Au7Cu2In2 (C2/m)

This crystal was modelled from Au7Ag2In2 (C2/m) by replacing Ag by Cu.

Method
Structure relaxed by r2SCAN in the program VASP. Relaxed separately: the machine-learned potential MACE-MPA-0.

Computing times, on virtual CPUs of a shared Intel Xeon server
Method | k-points | One run
r2SCAN (VASP) | 5×5×7 | not given
r2SCAN (GPAW) | 5×5×7 | 6.4 min on 8 CPUs
MACE-MPA-0 | n/a | under 1 s on 1 CPU
One run is the wall time to compute the 11-atom cell from scratch, at fixed geometry with those k-points, plus any analysis of its bands, orbitals and charges, which differs between methods.

A machine-learned potential finds that this structure, once disturbed, distorts and gains at least 18 meV per atom. The density of states is a broadened average over interpolated bands, and can be 20% or more from the value at the Fermi level itself.

Structure
data_Au7Cu2In2
_symmetry_space_group_name_H-M 'C2/m'
_symmetry_Int_Tables_number 12
_cell_length_a 8.354
_cell_length_b 9.911
_cell_length_c 5.384
_cell_angle_alpha 90
_cell_angle_beta 114.72
_cell_angle_gamma 90
loop_
_atom_site_label
_atom_site_fract_x
_atom_site_fract_y
_atom_site_fract_z
Cu1 0 0.1532 0
In1 0.3632 0 0.6249
Au1 0 0 0.5
Au2 0.2744 0 0.0704
Au3 0.3159 0.2597 0.2951

Stability
At 0 K, MACE-MPA-0 finds a vibration that is very soft or unstable.

Properties
Property | Method and value
Formation energy (eV/atom) | r2SCAN gives −0.040, MACE-MPA-0 gives −0.015
Volume per atom (Å³) | r2SCAN gives 18.40, MACE-MPA-0 gives 18.91
Density of states within 0.4 eV of E_F (states/eV per atom) | r2SCAN gives 0.26

It has no band gap in r2SCAN.